Relaxed structures: Hf4SeS3Te4

Biaxial strain was applied to a sheet of Hf4SeS3Te4 in its plane. Positive strain is tensile. Only the atoms relaxed in the strained cells.

A sheet of Hf4SeS3Te4, relaxed in PBEsol (VASP):
12
Lattice="7.4936 0 0 -3.7468 6.4897 0 0 0 16.4245" pbc="T T F"
Te -0.008 2.168 6.546
Te 3.755 2.168 6.546
Te -1.873 5.399 6.546
Te 1.873 5.408 6.529
Hf 1.873 1.082 8.432
Hf 5.62 1.061 8.436
Hf 0.018 4.337 8.436
Hf 3.729 4.337 8.436
S 0.005 0.003 9.724
S 3.742 0.003 9.724
S 1.873 3.239 9.724
Se -1.873 3.245 9.928

A sheet of Hf4SeS3Te4, -2% biaxial strain in its plane, relaxed in PBEsol (VASP):
12
Lattice="7.3455 0 0 -3.6728 6.3614 0 0 0 16.4245" pbc="T T F"
Te -0.007 2.124 6.504
Te 3.68 2.124 6.504
Te -1.836 5.293 6.504
Te 1.836 5.301 6.489
Hf 5.509 1.041 8.435
Hf 1.836 1.06 8.432
Hf 0.016 4.25 8.435
Hf 3.656 4.25 8.435
S 0.005 0.003 9.768
S 3.668 0.003 9.768
S 1.836 3.175 9.768
Se -1.836 3.181 9.968

A sheet of Hf4SeS3Te4, -1% biaxial strain in its plane, relaxed in PBEsol (VASP):
12
Lattice="7.4205 0 0 -3.7102 6.4263 0 0 0 16.4245" pbc="T T F"
Te -0.007 2.146 6.526
Te 3.718 2.146 6.526
Te -1.855 5.347 6.526
Te 1.855 5.355 6.51
Hf 1.855 1.071 8.431
Hf 5.565 1.051 8.435
Hf 0.017 4.294 8.435
Hf 3.693 4.294 8.435
S 0.005 0.003 9.744
S 3.705 0.003 9.744
S 1.855 3.207 9.744
Se -1.855 3.213 9.948

A sheet of Hf4SeS3Te4, +1% biaxial strain in its plane, relaxed in PBEsol (VASP):
12
Lattice="7.5704 0 0 -3.7852 6.5561 0 0 0 16.4245" pbc="T T F"
Te 1.893 5.463 6.545
Te -0.009 2.19 6.563
Te 3.794 2.19 6.563
Te -1.893 5.453 6.563
Hf 1.893 1.093 8.433
Hf 5.678 1.07 8.438
Hf 0.02 4.382 8.438
Hf 3.765 4.382 8.438
S 0.005 0.003 9.706
S 3.78 0.003 9.706
S 1.893 3.272 9.706
Se -1.893 3.278 9.91

A sheet of Hf4SeS3Te4, +2% biaxial strain in its plane, relaxed in PBEsol (VASP):
12
Lattice="7.6453 0 0 -3.8227 6.6211 0 0 0 16.4245" pbc="T T F"
Te -0.01 2.213 6.581
Te 3.833 2.213 6.581
Te -1.911 5.506 6.581
Te 1.911 5.518 6.561
Hf 1.911 1.104 8.432
Hf 5.734 1.079 8.44
Hf 0.021 4.426 8.44
Hf 3.801 4.426 8.44
S 0.006 0.003 9.687
S 3.817 0.003 9.687
S 1.911 3.304 9.687
Se -1.911 3.311 9.892
